Relaxed structures: Zr2ScN

In Zr2ScN, every Zr atom was replaced by Ti or Hf. Each began in the structure of Zr2ScN, and the atoms and the lattice relaxed within its symmetry.

Zr2ScN (P63/mmc), relaxed in PBEsol (VASP):
{"group": "P6_3/mmc", "cell": {"a": 3.244, "c": 15.682}, "sites": [["N", "2a", 0, 0, 0], ["Sc", "2c", "1/3", "2/3", 0.25], ["Zr", "4f", "1/3", "2/3", 0.5807]]}

Ti2ScN (P63/mmc), held on the lattice of Zr2ScN, spin-polarized, relaxed in PBEsol (VASP):
{"group": "P6_3/mmc", "cell": {"a": 3.244, "c": 15.682}, "sites": [["N", "2a", 0, 0, 0], ["Sc", "2c", "1/3", "2/3", 0.25], ["Ti", "4f", "1/3", "2/3", 0.5671]]}
